Crystal record: TaSbO5 (Cmcm)

TaSbO5 was modelled from TaNbO5 (Cmcm; itself made from Ta2O5 by substitution) by replacing Nb by Sb.

Structure relaxed by PBE in the program GPAW. Also run on that structure: the hybrid HSE06 (VASP) and mBJ (VASP). Relaxed separately: the machine-learned potential PET-MAD-S 1.6.

Computing times, on virtual CPUs of a shared server
Method | k-points | One run
PBE (GPAW) | 5×5×4 | 3.1 min on 8 CPUs
mBJ (VASP) | 5×5×4 | not given
HSE06 (VASP) | 3×3×2 | not given
PET-MAD-S 1.6 | n/a | under 1 s on 1 CPU
One run is the wall time to compute the 14-atom cell from scratch, at fixed geometry with those k-points, plus any analysis of its bands, orbitals and charges, which differs between methods.

A machine-learned potential finds that this structure, once disturbed, distorts and gains at least 88 meV per atom. The HSE06 k-mesh misses a band edge, which was reached by a step of 0.12 eV along the PBE bands.

Band gap (eV): PBE gives 1.09, HSE06 gives 2.69, mBJ gives 2.46
Formation energy (eV/atom): PBE gives −1.863
Volume per atom (Å³): PBE gives 18.59, PET-MAD-S 1.6 gives 18.10
Harmonic-mean electron mass (m_e): PBE gives 0.422

In PBE the gap is direct; the valence edge is mainly O p; the conduction edge is mainly Sb s and Ta d. Local-orbital PBE+U in the program SIESTA has no result, as it relaxes the crystal to another structure.

At 0 K, PET-MAD-S 1.6 finds it unstable, with imaginary vibration at the zone centre (down to 172i cm⁻¹).

The crystal is orthorhombic (Cmcm). Its primitive cell in POSCAR format:
TaSbO5
1.0
3.7474 -4.642 0
3.7474 4.642 0
0 0 7.4795
O Sb Ta
10 2 2
Direct
0.768 0.232 0.75
0.7985 0.7159 0.75
0.2841 0.2015 0.75
0.5 0.5 0
0 0 0
0.232 0.768 0.25
0.2015 0.2841 0.25
0.7159 0.7985 0.25
0 0 0.5
0.5 0.5 0.5
0.9758 0.0242 0.75
0.0242 0.9758 0.25
0.5666 0.4334 0.75
0.4334 0.5666 0.25

Ta has 5 O at 1.87 to 1.97 Å; Sb has 5 O at 1.88 to 1.93 Å.